Relaxed structures from a DFT study of interstitial W in SrTiO3 (Pm-3m)

They can include metastable forms and reference structures, such as a clean host or a free molecule. Learned potentials proposed many of the starting structures, and made any amorphous part.

A periodic cell (O78Sr26Ti26W, charge +5, atomic moments summing to 0.9 μB), relaxed in r2SCAN:
131
Lattice="11.72 3.9067 0 0 11.72 -3.9067 3.9067 0 11.72" pbc="T T T"
O 3.523 10.211 -2.558
O 1.588 11.654 -2.114
O 7.84 13.735 -1.998
O 2.083 7.794 -1.943
O 5.656 7.859 -1.941
Ti 6.043 9.756 -1.925
Ti 9.841 9.758 -1.915
O 6.037 11.702 -1.857
O 9.683 11.684 -1.94
Ti 9.753 13.666 -1.886
Ti 1.819 9.599 -1.737
O 7.815 9.622 -1.737
O 11.675 13.513 -1.607
O 2.272 1.506 0.009
O 5.945 2.168 0.022
Sr 3.984 3.905 0.024
Sr 7.774 3.936 0.012
Sr 11.257 3.998 0.006
O 5.944 5.837 0.012
O 1.821 5.87 0.009
O 9.607 5.86 0.007
Sr 11.682 7.853 0.033
O 5.585 9.746 -0.024
O 9.894 9.749 0.021
O 2.234 9.778 0.01
Sr 3.959 11.746 0.01
Sr 7.852 11.725 0.036
O 9.579 13.656 0.042
Sr 3.931 7.727 0.076
Sr 7.843 7.759 0.056
Sr 11.664 11.624 0.116
O 2.002 3.824 1.825
O 11.711 5.946 1.805
O 7.779 9.761 1.755
O 11.727 13.645 1.761
O 3.894 5.842 1.865
Ti 1.956 5.871 1.948
Ti 5.855 9.765 1.889
O 5.854 11.705 1.949
Ti 9.807 13.684 1.944
Ti 1.984 1.99 2.023
Ti 5.94 2.048 2.035
O 9.811 3.888 2.009
Ti 5.878 5.875 1.981
Ti 9.783 5.892 2.002
O 1.936 7.784 1.961
O 5.853 7.804 1.975
O 9.697 7.809 1.974
Ti 1.966 9.784 2.025
Ti 9.734 9.758 1.99
O 9.761 11.704 2.001
O 3.94 1.833 2.052
O 5.817 3.915 2.056
O 7.798 5.815 2.072
O 11.694 9.702 2.112
O 3.907 9.749 2.174
Sr 3.851 7.708 3.843
O 1.873 1.881 3.864
Sr 3.945 3.902 3.936
Sr 7.858 3.921 3.939
O 2.07 5.772 3.89
O 5.754 5.863 3.949
O 9.864 5.885 3.919
Sr 7.832 7.729 3.875
Sr 11.754 7.767 3.884
O 6.117 9.782 3.913
Sr 3.864 11.722 3.899
Sr 7.873 11.742 3.921
Sr 11.735 11.718 3.892
O 9.929 13.705 3.895
O 13.471 13.67 3.886
O 5.989 1.974 3.957
Sr 11.684 3.928 3.957
O 9.495 9.741 3.952
O 3.849 9.624 5.546
Ti 5.716 9.598 5.668
O 11.724 9.612 5.667
O 3.908 1.91 5.785
O 7.806 5.778 5.785
Ti 9.942 9.746 5.827
Ti 13.747 9.742 5.848
O 9.939 11.7 5.782
O 13.587 11.676 5.828
Ti 13.637 13.666 5.842
Ti 9.831 13.781 5.773
Ti 5.903 1.918 5.865
O 5.811 3.881 5.93
O 9.803 3.922 5.871
O 13.639 3.897 5.862
Ti 5.906 5.784 5.877
Ti 9.779 5.882 5.897
O 11.715 5.942 5.938
Ti 13.716 5.862 5.903
O 5.978 7.802 5.904
O 13.74 7.785 5.851
O 9.572 7.862 5.88
O 7.804 1.963 6.041
O 3.91 5.9 5.971
O 5.504 11.655 6.047
O 11.746 13.712 5.952
O 7.43 10.207 6.485
Sr 3.908 3.902 7.817
Sr 7.864 3.929 7.8
Sr 11.74 3.965 7.809
O 9.67 5.915 7.817
O 13.77 5.853 7.818
Sr 3.833 7.709 7.82
Sr 11.777 7.807 7.807
Sr 7.83 7.864 7.817
O 5.216 9.716 7.829
O 10.005 9.768 7.828
O 13.542 9.754 7.812
W 6.246 11.284 7.828
Sr 11.936 11.772 7.816
Sr 8.794 11.87 7.817
O 13.793 13.629 7.821
O 5.751 1.863 7.889
O 5.941 5.809 7.858
O 7.854 1.867 9.687
Ti 5.855 1.985 9.722
O 9.781 3.941 9.69
O 13.673 3.903 9.742
O 3.915 5.867 9.676
O 11.696 5.945 9.671
Ti 5.918 5.818 9.788
Ti 9.772 5.913 9.769
Ti 13.672 5.913 9.779
O 13.694 7.815 9.755
O 5.881 3.833 9.907
O 7.803 5.774 9.889
O 3.905 2.022 9.951

A periodic cell (O78Sr26Ti26W, charge +4), relaxed in r2SCAN:
131
Lattice="11.72 3.9067 0 0 11.72 -3.9067 3.9067 0 11.72" pbc="T T T"
O 1.875 11.733 -2.01
O 5.947 11.739 -2.01
O 7.83 13.676 -2.039
Ti 9.82 9.757 -1.925
Ti 1.905 9.856 -1.906
Ti 5.957 9.858 -1.879
O 3.913 9.969 -1.877
O 9.817 11.711 -1.936
Ti 9.772 13.648 -1.944
O 11.717 13.688 -1.862
O 1.862 7.784 -1.758
O 5.979 7.786 -1.778
O 7.859 9.798 -1.811
O 2.068 2.017 -0.031
Sr 7.859 3.846 0.022
Sr 3.893 3.871 0.035
O 1.697 5.717 0.015
O 6.085 5.719 -0.005
O 9.606 5.857 -0.041
Sr 11.667 7.747 0.018
Sr 7.856 7.835 -0.02
O 9.99 9.736 -0.034
O 1.997 9.827 0.032
O 5.802 9.829 0.012
Sr 3.906 11.718 0.01
Sr 7.85 11.738 0.009
Sr 11.725 11.751 0.049
O 9.706 13.747 0.006
Sr 3.912 7.901 0.21
O 3.897 5.844 1.707
O 11.719 5.858 1.756
O 7.842 9.759 1.774
O 9.754 11.726 1.849
Ti 1.924 1.969 1.936
O 5.836 3.883 1.944
O 9.777 3.888 1.862
Ti 9.779 5.803 1.915
O 1.982 7.795 1.921
O 5.841 7.789 1.914
O 9.806 7.805 1.943
O 5.89 11.734 1.906
O 11.724 13.646 1.909
O 3.902 1.885 2.032
Ti 5.853 1.966 1.954
O 1.963 3.889 2.004
Ti 5.822 5.816 1.992
Ti 1.96 5.856 2.05
Ti 1.94 9.785 1.976
O 3.926 9.78 2.044
Ti 5.874 9.811 1.967
Ti 9.805 9.783 1.975
Ti 9.773 13.623 1.976
O 7.805 5.808 2.074
O 11.736 9.787 2.141
Sr 7.827 7.862 3.437
Sr 7.828 3.825 3.816
O 10.02 5.728 3.849
O 1.808 1.914 3.905
O 5.943 1.984 3.904
Sr 3.849 3.801 3.872
Sr 11.761 3.844 3.882
O 5.552 5.761 3.861
O 2.153 5.855 3.916
Sr 3.889 7.843 3.906
Sr 11.724 7.781 3.872
O 6.023 9.867 3.886
O 9.607 9.889 3.882
Sr 3.892 11.711 3.904
Sr 11.737 11.728 3.913
Sr 7.818 11.774 3.888
O 9.857 13.538 3.909
O 13.625 13.644 3.916
O 7.796 5.769 5.321
O 6.012 7.805 5.533
O 9.614 7.799 5.515
O 3.902 1.927 5.745
O 11.691 9.694 5.709
Ti 5.722 5.711 5.782
Ti 9.911 5.708 5.754
O 13.706 7.809 5.844
O 3.955 9.696 5.784
O 13.64 11.685 5.837
Ti 9.725 13.713 5.849
Ti 5.878 1.905 5.867
O 7.814 1.996 5.944
O 13.644 3.904 5.89
Ti 13.717 5.852 5.862
Ti 5.797 9.831 5.872
Ti 9.843 9.827 5.876
Ti 13.671 9.751 5.93
O 5.963 11.677 5.928
O 9.678 11.673 5.936
O 11.715 13.643 5.935
Ti 13.626 13.637 5.883
O 5.8 3.893 5.989
O 9.818 3.894 6.011
O 3.914 5.904 6.111
O 11.709 5.911 6.063
O 7.821 9.443 6.093
W 7.814 7.504 6.219
O 6.43 6.293 7.466
O 9.194 6.3 7.454
O 5.751 1.851 7.812
Sr 3.848 3.812 7.843
Sr 11.789 3.826 7.836
Sr 7.811 3.989 7.809
O 13.812 5.832 7.805
O 5.802 9.661 7.845
O 9.882 9.665 7.831
O 13.489 9.76 7.8
Sr 11.745 11.742 7.849
O 13.776 13.617 7.802
Sr 3.943 7.834 7.876
Sr 11.703 7.81 7.866
Sr 7.816 11.726 7.871
Sr 7.826 7.894 8.824
O 3.95 5.817 9.475
O 11.687 5.806 9.508
O 5.864 3.929 9.59
O 9.764 3.927 9.567
O 7.817 1.986 9.651
Ti 13.665 5.832 9.746
O 13.661 7.79 9.742
Ti 5.864 1.998 9.752
O 13.692 3.867 9.77
O 3.915 1.916 9.868
Ti 9.814 5.839 9.936
Ti 5.818 5.848 9.962
O 7.811 5.818 10.03
O 9.685 2.014 11.689
Sr 15.603 3.901 11.711

A periodic cell (O78Sr26Ti26W, charge +4), relaxed in r2SCAN:
131
Lattice="11.72 3.9067 0 0 11.72 -3.9067 3.9067 0 11.72" pbc="T T T"
O 0.007 5.949 -1.982
O 2.044 7.809 -1.966
Ti 9.776 9.752 -1.957
O 3.892 9.857 -1.982
O 1.858 11.718 -2.039
O 11.723 13.606 -1.958
O 5.74 7.806 -1.93
O 7.826 9.633 -1.89
Ti 5.914 9.715 -1.93
O 6.006 11.707 -1.89
O 9.682 11.703 -1.941
Ti 9.75 13.628 -1.895
O 7.811 13.73 -1.875
Ti 1.976 9.624 -1.796
O 1.987 1.869 -0.003
O 5.963 2.01 0.001
Sr 3.941 3.918 0.013
Sr 7.686 3.917 0.015
Sr 10.924 3.911 -0.023
O 5.889 5.845 0.006
O 1.924 5.857 -0.014
O 9.641 5.914 -0.008
Sr 3.944 7.769 0.045
Sr 7.811 7.793 0.025
Sr 11.663 7.821 0.017
O 5.832 9.742 0.006
O 1.964 9.794 0.005
O 9.803 9.754 0.002
Sr 3.946 11.718 0.001
Sr 7.824 11.701 0.002
Sr 11.67 11.685 0.042
O 9.784 13.63 0.015
O 2.007 3.91 1.928
Ti 1.935 5.924 1.942
O 3.901 5.896 1.92
O 11.724 5.904 1.914
O 1.911 7.816 1.921
Ti 5.849 9.761 1.899
O 7.802 9.802 1.936
Ti 9.75 9.769 1.94
O 5.815 11.717 1.944
O 3.901 1.879 1.951
Ti 5.904 1.996 1.992
O 5.813 3.909 1.976
O 9.731 3.905 2.031
O 7.794 5.844 2.017
Ti 5.85 5.877 1.978
Ti 9.735 5.902 2.01
O 5.881 7.817 1.974
O 9.718 7.816 1.961
O 3.904 9.725 1.956
O 11.72 9.714 1.977
Ti 1.946 9.792 2.006
O 1.993 11.717 1.962
O 9.802 11.713 1.982
O 7.804 13.631 1.953
Ti 9.763 13.674 1.953
O 11.725 13.71 1.954
Ti 1.956 2.108 2.104
O 1.938 1.928 3.911
O 5.837 1.973 3.921
Sr 3.935 3.947 3.936
Sr 7.831 3.919 3.912
Sr 11.67 3.911 3.925
O 1.994 5.853 3.885
O 5.813 5.861 3.927
O 9.794 5.889 3.913
Sr 3.869 7.766 3.876
Sr 7.833 7.779 3.883
Sr 11.692 7.843 3.929
O 9.737 9.732 3.899
O 5.868 9.786 3.9
Sr 3.86 11.718 3.904
Sr 7.856 11.711 3.887
Sr 11.694 11.704 3.902
O 9.747 13.712 3.89
O 13.696 13.65 3.892
Ti 5.847 9.607 5.707
Ti 5.859 1.921 5.809
O 9.726 3.908 5.829
O 7.808 5.908 5.832
O 13.647 7.804 5.837
Ti 9.786 9.723 5.802
Ti 13.675 9.745 5.834
O 11.735 9.78 5.795
O 9.797 11.718 5.782
O 13.72 11.714 5.837
O 11.72 13.611 5.78
Ti 13.621 13.629 5.822
Ti 9.773 13.717 5.798
O 3.905 1.989 5.853
O 5.897 3.898 5.894
O 3.908 5.817 5.891
Ti 5.867 5.789 5.87
O 11.726 5.818 5.878
Ti 9.773 5.855 5.874
Ti 13.675 5.86 5.912
O 5.8 7.805 5.883
O 9.812 7.806 5.851
O 7.808 9.715 5.892
O 3.913 9.843 5.867
O 5.962 11.718 5.942
O 5.847 1.921 7.808
Sr 3.861 3.947 7.768
Sr 7.852 3.938 7.77
Sr 11.703 3.923 7.81
O 5.884 5.861 7.826
O 9.723 5.867 7.81
O 13.699 5.88 7.806
Sr 3.864 7.796 7.8
Sr 7.86 7.803 7.794
Sr 11.711 7.831 7.786
O 9.884 9.711 7.819
O 5.839 9.845 7.814
O 13.639 9.777 7.806
W 5.869 11.716 7.811
Sr 8.592 11.715 7.836
Sr 11.84 11.705 7.796
O 13.566 13.613 7.812
Ti 5.829 2.093 9.61
O 13.523 3.917 9.701
Ti 13.607 5.909 9.743
O 11.702 5.99 9.7
O 13.79 7.816 9.74
O 3.922 1.858 9.798
O 7.812 2.02 9.767
O 5.768 3.908 9.778
O 9.85 3.919 9.752
O 7.802 5.766 9.793
Ti 5.854 5.86 9.767
Ti 9.743 5.87 9.77

A periodic cell (O36Sr12Ti12W, charge +4), relaxed in r2SCAN:
61
Lattice="3.9067 7.8133 3.9067 3.9067 3.9067 -7.8133 -3.9067 7.8133 -3.9067" pbc="T T T"
O 1.714 11.717 -9.772
Ti 2.005 9.82 -9.713
Ti 1.92 13.678 -9.72
O 2.06 5.878 -7.887
Sr 3.924 7.831 -7.769
O 1.966 9.786 -7.847
Sr 0.01 11.745 -7.814
O 1.922 13.769 -7.781
O 2.274 3.977 -5.992
O 1.755 7.809 -5.956
O -0.103 9.875 -6.019
Ti 2.032 5.893 -5.863
Ti -1.958 9.704 -5.925
Ti 1.973 9.68 -5.903
O 2.1 11.694 -5.929
O 5.696 11.672 -5.872
Ti 1.946 13.492 -5.857
O 3.898 13.876 -5.895
O 3.898 17.32 -5.867
O 3.897 6.068 -5.838
O 3.85 9.586 -5.844
Ti 5.792 9.719 -5.771
O 0.011 13.442 -5.794
Ti 5.81 13.737 -5.84
Sr -0.05 7.828 -3.971
O -2.106 9.728 -4.045
O 1.847 9.688 -3.992
Sr -0.121 11.512 -3.955
Sr 3.942 11.808 -4.012
O -1.88 5.887 -3.909
O 1.986 5.959 -3.888
Sr 3.892 7.773 -3.883
O 5.713 9.64 -3.854
O 2.067 13.584 -3.945
Sr 3.89 15.589 -3.909
Sr 0.068 4.269 -3.777
Ti 1.828 9.884 -2.102
O 2.021 15.593 -2.075
O 0.049 6.152 -1.968
O -0.073 9.544 -2.016
Ti 6.039 9.935 -2.041
O 3.86 10.47 -2.016
O -1.856 11.664 -2.012
O 1.644 11.768 -2.042
O 3.938 13.512 -1.965
O -1.71 3.92 -1.949
O 1.748 3.945 -1.937
Ti 1.97 5.788 -1.899
Ti 2.063 13.591 -1.87
O 2.44 7.987 -1.688
O -0.077 13.658 -1.678
O 5.13 8.149 -1.6
W 3.721 9.241 -0.646
O 5.62 10.082 -0.125
Sr 0.01 11.719 -0.056
Sr 0.056 15.656 -0.09
O 1.895 5.789 0.029
Sr 0.063 7.816 -0.008
O 1.921 9.916 -0.05
Sr 3.974 6.915 0.294
O 3.825 9.433 1.402

A periodic cell (O36Sr12Ti12W, charge +3, atomic moments summing to 0.9 μB), relaxed in r2SCAN:
61
Lattice="3.9067 7.8133 3.9067 3.9067 3.9067 -7.8133 -3.9067 7.8133 -3.9067" pbc="T T T"
Sr 0.022 11.666 -11.57
O 1.925 11.669 -9.701
O 1.81 9.601 -7.866
Sr 0.027 11.628 -7.899
O 2.041 13.82 -7.905
O 0.041 13.456 -6.187
O 3.94 9.726 -6.103
O 2.032 11.682 -6.092
Ti 1.928 5.817 -5.955
O 3.869 5.77 -5.897
O 0.026 9.815 -5.86
Ti 1.974 9.75 -5.949
Ti 2.046 13.546 -5.912
O 3.889 13.705 -5.88
O 3.801 17.419 -5.937
O -1.772 7.754 -5.839
O 1.915 7.753 -5.832
Ti 5.915 9.743 -5.79
Ti -1.846 9.831 -5.764
O 1.584 15.481 -5.764
O 5.851 11.678 -5.729
Sr 3.971 7.801 -4.421
O 1.81 5.605 -4.023
Sr -0.048 7.788 -4.019
O 5.756 9.538 -3.969
O 2.021 9.907 -4.006
Sr 3.926 11.687 -3.971
O -1.888 5.854 -3.904
O -1.941 9.594 -3.914
Sr 0.008 11.766 -3.933
O 1.876 13.531 -3.949
O 5.807 13.697 -3.938
Sr 3.891 15.581 -3.907
O 1.703 7.818 -2.318
Ti 1.838 5.721 -2.181
Ti 1.866 9.819 -2.073
O 5.747 11.564 -2.109
O 3.898 13.568 -2.056
Ti -1.919 5.797 -1.966
O 3.795 9.392 -2.025
Ti -1.923 9.708 -1.972
O -0.012 9.81 -2.041
Ti 5.856 9.713 -1.911
O 2.014 11.656 -1.872
Ti 2.042 13.619 -1.938
O -0.007 2.018 -1.836
O 1.947 3.866 -1.769
O -0.048 5.752 -1.822
O 0.026 13.612 -1.846
W 3.476 7.415 -1.633
O 2.435 6.347 -0.293
Sr -0.059 3.817 -0.06
Sr 0.078 7.769 -0.06
O 2.001 9.541 -0.043
O 5.807 9.769 0.004
Sr 3.857 11.598 -0.031
Sr 0.033 11.693 -0.04
Sr 4.069 7.904 0.848
O 1.919 3.924 1.653
O 1.913 11.658 1.812
Ti 1.952 9.776 1.922

A periodic cell (O36Sr12Ti12W, charge +3, atomic moments summing to 0.9 μB), relaxed in r2SCAN:
61
Lattice="3.9067 7.8133 3.9067 3.9067 3.9067 -7.8133 -3.9067 7.8133 -3.9067" pbc="T T T"
O 1.793 11.65 -9.877
O 2.011 15.632 -9.692
O 1.953 13.459 -7.857
O 1.949 9.846 -7.782
Sr -0.007 11.614 -7.817
Sr 0.55 7.813 -7.204
O 1.373 15.621 -6.314
O 5.634 11.806 -5.987
Ti 1.764 13.558 -6.012
O 3.926 5.906 -5.873
O 3.918 9.714 -5.874
O 0.036 9.881 -5.85
O 3.852 14.198 -5.868
O 3.872 17.144 -5.869
Ti 2.037 5.754 -5.783
Ti -1.93 9.735 -5.813
Ti 2.045 9.873 -5.77
O -0.063 13.382 -5.828
O 2.142 3.882 -5.706
O -1.77 7.818 -5.655
O 2.047 7.81 -5.726
O 2.159 11.761 -5.703
W 2.752 15.675 -5.092
Sr 3.751 7.816 -4.099
O 5.869 9.986 -3.972
O 1.972 14.149 -3.992
O 1.999 17.151 -3.962
Sr -0.043 3.941 -3.873
O 1.966 5.878 -3.886
Sr -3.875 7.836 -3.947
O 1.963 9.747 -3.893
O -1.967 9.845 -3.916
Sr -0.061 11.686 -3.883
Sr 3.91 11.831 -3.897
O 5.864 13.605 -3.877
Sr 0.022 7.813 -3.813
O 1.804 11.816 -2.165
O 1.804 3.835 -2.099
Ti 5.676 9.882 -2.134
Ti 1.933 5.831 -1.964
O -0.005 5.967 -1.968
Ti -1.959 9.75 -1.967
O -0.022 9.674 -1.973
Ti 1.941 9.784 -1.954
O -0.019 13.848 -1.997
Ti -1.912 5.831 -1.925
O 2.068 7.826 -1.923
O 3.837 10.048 -1.91
O 3.942 13.575 -1.942
Ti 1.979 13.719 -1.903
O -1.706 3.911 -1.81
Sr 0.074 11.744 -0.243
Sr 0.006 7.799 -0.053
Sr 0.082 3.907 0.018
O 1.925 5.792 -0.025
O 1.908 9.915 -0.017
O 1.928 13.542 -0.011
Sr 3.687 7.832 0.063
Ti 1.952 5.901 1.92
O 3.905 9.605 1.915
Ti 2.004 9.824 1.971

A periodic cell (O36Sr12Ti12W, charge +5, atomic moments summing to 0.9 μB), relaxed in r2SCAN:
61
Lattice="3.9067 7.8133 3.9067 3.9067 3.9067 -7.8133 -3.9067 7.8133 -3.9067" pbc="T T T"
Ti 1.942 9.672 -9.718
Ti 1.976 13.798 -9.658
Sr 0.007 11.774 -7.985
O 2.012 9.832 -7.901
Sr 3.835 7.754 -7.808
Sr 3.88 11.673 -7.834
O 1.823 13.669 -7.84
Sr 3.848 15.722 -7.836
O 3.961 5.873 -6.071
O 0.051 10.026 -6.086
Ti -1.791 9.95 -6.047
O 3.858 13.882 -6.034
O 1.865 7.835 -5.909
O 3.901 9.609 -5.925
Ti 1.966 9.803 -5.867
O 2.154 11.744 -5.879
O 5.616 11.724 -5.898
Ti 1.835 13.636 -5.884
Ti 5.614 13.674 -5.89
O 3.875 17.482 -5.853
Ti 1.884 5.872 -5.838
O -1.465 7.808 -5.805
O -0.014 13.459 -5.821
O 1.774 15.587 -5.819
O 1.918 3.88 -5.721
W -2.283 8.034 -4.144
O -2.014 6.126 -3.964
O 5.694 13.715 -3.961
O 2.08 5.886 -3.923
Sr 3.887 7.835 -3.909
O 5.73 9.596 -3.93
O -1.446 9.698 -3.899
O 1.906 9.814 -3.938
Sr 3.735 11.648 -3.885
Sr 6.861 11.611 -3.858
Sr 0.038 11.721 -3.923
O 1.995 13.655 -3.915
Sr 3.913 15.62 -3.934
Sr 0.485 7.805 -3.838
O -2.042 7.86 -2.233
O -1.804 11.712 -2.053
Ti 1.945 13.548 -2.078
O -1.788 3.907 -2.027
O 0.01 5.993 -2.049
O 3.866 9.86 -2.02
O 1.706 3.884 -1.948
Ti 1.921 5.854 -1.938
O 2.099 7.799 -1.931
Ti 5.753 9.654 -1.945
O 1.833 11.731 -1.877
O 3.907 13.529 -1.895
O 0.03 13.89 -1.919
Ti 1.957 9.73 -1.823
O 0.048 9.659 -1.739
O 0.44 1.35 -1.343
Sr 3.906 11.762 -0.067
O 1.946 5.846 -0.023
Sr 3.852 7.764 0.036
O 5.659 9.689 0.021
O 2.199 9.745 0.07
Ti 1.864 5.831 1.865

A periodic cell (O36Sr12Ti12W, charge +6), relaxed in HSE06:
61
Lattice="3.9067 7.8133 3.9067 3.9067 3.9067 -7.8133 -3.9067 7.8133 -3.9067" pbc="T T T"
O 1.613 11.64 -9.985
Ti 1.737 9.641 -9.531
O -0.09 9.671 -9.404
O 1.869 13.631 -7.896
Sr 3.892 7.84 -7.77
O 2.196 9.815 -7.834
Sr 0 11.734 -7.803
Sr 3.842 15.562 -7.838
Sr -0.027 7.783 -7.641
O 3.908 5.864 -6.077
O 0.054 9.777 -5.957
O 2.03 11.74 -5.952
O 3.917 13.719 -6.029
O 2.025 7.806 -5.905
Ti -1.987 9.838 -5.934
Ti 2.005 9.922 -5.858
Ti 2.09 13.723 -5.908
O 1.893 15.579 -5.889
Ti 2.162 5.93 -5.836
O 3.961 9.716 -5.798
Ti 5.888 13.738 -5.826
O 0.054 13.549 -5.663
O -0.426 6.318 -5.177
Sr -0.006 11.563 -3.98
Sr 3.93 11.666 -3.96
Sr 0.084 4.006 -3.893
O 2.157 5.876 -3.876
W -1.584 7.267 -3.939
Sr 4.125 7.884 -3.945
O -1.572 9.199 -3.934
O 5.955 9.724 -3.887
O 2.078 9.987 -3.917
Sr 7.296 11.838 -3.925
O 2.21 13.632 -3.926
O 5.608 13.676 -3.872
Sr 0.946 8.046 -3.844
O -0.464 6.281 -2.679
O -0.08 13.526 -2.357
Ti 1.718 13.525 -2.22
O -1.939 11.589 -2.124
O -1.914 3.946 -1.986
O 3.944 9.793 -1.951
Ti 5.844 9.781 -1.989
O 1.89 3.877 -1.875
Ti 2.227 5.887 -1.918
O 2.141 7.807 -1.876
O 0.057 9.693 -1.881
Ti -1.839 9.786 -1.923
O 5.788 11.737 -1.91
Ti 2.1 9.847 -1.798
O 2.031 11.767 -1.825
O 1.616 15.535 -1.801
O -0.044 1.998 -1.713
O 1.672 5.871 -0.096
Sr 0.081 7.865 -0.027
Sr 3.907 7.88 -0.002
O 2.088 9.804 0.037
O 1.105 13.791 -0.029
O 5.713 9.693 0.111
Ti 1.884 5.907 1.799
O 1.937 7.788 1.899

A periodic cell (O36Sr12Ti12W, charge +5, net moment 1 μB), relaxed in HSE06:
61
Lattice="3.9067 7.8133 3.9067 3.9067 3.9067 -7.8133 -3.9067 7.8133 -3.9067" pbc="T T T"
O 1.61 11.711 -9.969
Ti 1.782 9.644 -9.607
O -0.1 9.7 -9.47
O 2.153 9.83 -7.856
O 1.847 13.642 -7.878
Sr 3.889 7.838 -7.778
Sr 0.018 11.72 -7.821
Sr 3.853 15.589 -7.812
Sr -0.007 7.784 -7.663
O 3.904 5.879 -6.096
O 0.025 9.783 -5.986
O 3.907 13.709 -6.024
Ti 2.163 5.903 -5.874
O 2.027 7.804 -5.943
Ti -1.986 9.846 -5.949
Ti 2 9.893 -5.875
O 2.024 11.733 -5.936
Ti 2.09 13.705 -5.87
O 1.884 15.581 -5.875
O 3.943 9.725 -5.811
O 0.053 13.53 -5.641
O -0.44 6.336 -5.241
Sr 3.917 11.646 -3.957
Sr 0.046 4.055 -3.902
O 2.191 5.846 -3.883
W -1.581 7.437 -3.936
Sr 0.994 7.928 -3.855
Sr 4.128 7.884 -3.934
O -1.604 9.363 -3.933
O 5.932 9.711 -3.904
O 2.046 9.948 -3.929
Sr 0.017 11.557 -3.945
Sr 7.328 11.746 -3.931
O 2.191 13.65 -3.899
O 5.605 13.639 -3.87
O -0.454 6.3 -2.601
O -0.08 13.552 -2.302
O -1.949 11.618 -2.086
Ti 1.764 13.532 -2.139
O 3.929 9.786 -1.974
Ti 5.848 9.77 -1.963
O -1.94 3.931 -1.943
O 1.865 3.892 -1.892
Ti 2.227 5.858 -1.91
O 2.154 7.793 -1.856
O 0.046 9.69 -1.858
Ti -1.844 9.797 -1.898
O 2.022 11.744 -1.877
O 5.772 11.74 -1.92
Ti 2.092 9.818 -1.81
O 1.601 15.605 -1.808
O -0.057 2.01 -1.72
O 1.686 5.851 -0.088
Sr 0.068 7.832 -0.037
Sr 3.914 7.851 0.01
O 2.092 9.815 0.035
O 1.262 13.708 -0.017
O 5.692 9.712 0.082
Ti 1.9 5.879 1.817
O 1.934 7.789 1.894
Ti 1.993 9.796 1.985

A periodic cell (O36Sr12Ti12W, charge +4), relaxed in HSE06:
61
Lattice="3.9067 7.8133 3.9067 3.9067 3.9067 -7.8133 -3.9067 7.8133 -3.9067" pbc="T T T"
Sr 0.001 11.721 -11.705
O -0.001 9.868 -9.777
Sr 0.952 7.852 -7.791
O 2.053 9.899 -7.778
Sr 0.063 11.599 -7.757
Sr 3.914 11.669 -7.797
O 2.068 13.679 -7.766
O 2.122 5.788 -7.724
Sr 3.925 15.582 -7.653
Ti 1.967 13.527 -5.94
Ti 2.21 5.836 -5.807
O 2.172 7.793 -5.761
O 5.684 7.785 -5.806
O -0.003 9.648 -5.789
Ti 5.846 9.715 -5.838
O 3.904 9.885 -5.785
O 1.85 11.718 -5.777
O 5.906 11.696 -5.789
O 3.938 5.656 -5.652
Ti 2.044 9.782 -5.731
Ti -1.937 9.874 -5.7
O 3.849 13.632 -5.688
O 1.983 15.583 -5.614
O 1.688 5.85 -3.957
O -1.801 5.897 -3.902
Sr 0.031 7.823 -3.946
Sr 3.947 7.845 -3.857
O -2.027 9.804 -3.872
O 1.983 9.793 -3.859
Sr -0.03 11.727 -3.88
Sr 3.964 11.799 -3.886
O 1.498 13.686 -3.941
Sr -0.015 3.84 -3.812
O 5.786 9.704 -3.803
O 2.016 17.356 -3.835
W 2.199 15.453 -3.712
O 3.443 14.202 -2.522
O 3.819 5.907 -2.165
Ti 1.957 5.872 -2.09
O -0.027 2.067 -1.993
O 2.007 3.879 -2.006
O -1.816 7.84 -1.975
O 1.812 7.802 -1.982
Ti 2.014 9.749 -1.95
O -0.006 9.925 -1.992
Ti 5.901 9.865 -2.005
O 0.011 5.774 -1.88
Ti -1.835 5.955 -1.933
Ti -1.817 9.792 -1.902
O 2.123 11.719 -1.909
O 5.69 11.704 -1.858
O 1.581 15.681 -1.924
O 3.869 9.646 -1.834
O -0.058 13.492 -1.755
Ti 1.835 13.502 -1.769
Sr 0.16 3.976 0.002
Sr 3.348 7.766 -0.034
O 1.822 9.723 0.035
O 1.96 5.787 0.056
Ti 2.032 9.747 1.938
O 1.961 11.729 1.859

A periodic cell (O36Sr12Ti12W, charge +3, net moment 1 μB), relaxed in HSE06:
61
Lattice="3.9067 7.8133 3.9067 3.9067 3.9067 -7.8133 -3.9067 7.8133 -3.9067" pbc="T T T"
O -0.012 9.839 -9.792
Ti 1.961 9.629 -9.669
Ti 1.968 13.824 -9.682
Sr 0 11.763 -7.881
Sr 0.025 7.786 -7.776
Sr 3.9 7.758 -7.805
O -1.908 9.717 -7.806
O 1.937 9.834 -7.847
O 1.949 13.655 -7.842
Sr 3.911 15.687 -7.794
O 3.926 9.846 -5.979
Ti -1.935 9.918 -5.986
O 3.93 5.763 -5.913
Ti 1.966 5.867 -5.877
O 2.103 7.828 -5.923
O 5.776 7.814 -5.859
O 0.042 9.71 -5.862
Ti 1.994 9.833 -5.896
O 1.931 11.739 -5.859
O 3.896 13.645 -5.901
Ti 1.967 13.68 -5.874
O 2.003 15.623 -5.886
O 0.007 5.973 -5.834
O 0.039 13.717 -5.844
O 5.78 15.642 -5.834
Sr 0.024 11.673 -3.955
Sr 3.838 11.696 -3.96
Sr 0.033 3.977 -3.944
O 2.057 5.857 -3.902
W -1.931 7.821 -3.92
Sr 0.749 7.855 -3.941
Sr 4.002 7.85 -3.884
O 5.745 9.731 -3.924
O -1.929 9.795 -3.929
O 2.095 9.815 -3.912
Sr 7.083 11.693 -3.904
O 1.987 13.707 -3.903
O 5.784 13.692 -3.935
O -1.801 7.82 -2.057
Ti 1.965 13.538 -2.066
O -0.008 2.06 -1.991
O 2.062 3.906 -2.003
O 0.033 9.867 -1.973
O 2.066 11.735 -1.979
O -0.005 13.589 -1.959
O 0.037 5.768 -1.941
Ti 1.992 5.866 -1.926
O 1.971 7.819 -1.861
O 3.915 9.703 -1.859
Ti 5.846 9.714 -1.949
Ti 1.998 9.78 -1.893
O 5.739 11.722 -1.916
O 1.831 15.635 -1.876
O 2.006 5.777 -0.02
Sr 0.021 7.833 -0.031
Sr 3.914 7.807 0
O 1.929 9.865 -0.006
O 1.958 13.661 -0.002
O 1.962 7.823 1.833
Ti 1.935 5.862 1.859
Ti 1.941 9.774 1.892
